Tetragonal In2Al3P5 from first principles

This crystal was derived from In2Al3As5 (I-4m2; itself made from AlAs by substitution) by replacing As by P.

We optimised the atoms and lattice with plane-wave r2SCAN in our DFT code, keeping the symmetry. We then ran the hybrid HSE06 (VASP) on the result. For comparison we relaxed it with PBEsol (our DFT code).

Computing times, on virtual CPUs of a shared AMD EPYC server
Method | k-points | One run
r2SCAN (our DFT code) | 6×6×6 | 53 s on 1 CPU
r2SCAN (VASP) | 6×6×6 | not given
PBEsol (our DFT code) | 6×6×6 | 30 s on 1 CPU
TM (VASP) | 6×6×6 | not given
TPSS (VASP) | 6×6×6 | not given
r2SCAN0 (VASP) | 3×3×3 | not given
HSE06 (VASP) | 3×3×3 | not given
One run is the wall time to compute the 10-atom cell from scratch, at fixed geometry with those k-points, plus any analysis of its bands, orbitals and charges, which differs between methods.

The formation energy's elemental references include orthorhombic P. For the thermal conductivity, force constants were fitted to randomly displaced supercells, with k-meshes of their own, for the phonons' Boltzmann equation with three-phonon, four-phonon and isotope scattering. The crystal is perfect, ordered and at its 0 K volume, and conduction and scattering by electrons are left out. With r2SCAN or PBEsol, half of about 90 measured crystals came within a fifth and nine in ten within a factor of 2, not counting the softest and most anharmonic, for which no value is given. A random alloy can conduct several times less than an ordered one, and tens of times less if its masses differ widely. A learned potential lacks long-range dipole forces, and is typically 10 to 25% from DFT.

The crystal is tetragonal, I-4m2 (No. 119), with a = 3.989 Å, c = 28.249 Å. Its sites are Al 2a (0, 0, 0), 4e (0, 0, 0.2029); P 4f (0, 1/2, 0.0462), 4f (1/2, 0, 0.1567), 2c (0, 1/2, 1/4); In 4e (0, 0, 0.3985).

Method | Band gap (eV) | Formation energy (eV/atom) | Volume per atom (Å³) | Mean lattice thermal conductivity at 300 K (W/(m K))
r2SCAN | 1.89 | −0.584 | 22.47 | 31.2
HSE06 | 2.28 | n/a | n/a | n/a
PBEsol | 1.47 | −0.418 | 22.28 | 26.7

In r2SCAN the valence edge is mainly P p. r2SCAN0 typically makes a semiconductor's gap 0.7 eV too wide. The hybrid r2SCAN0 in the program VASP disagrees on the band gap, giving 3.16 eV.

At 0 K, r2SCAN finds no imaginary vibration at the zone centre.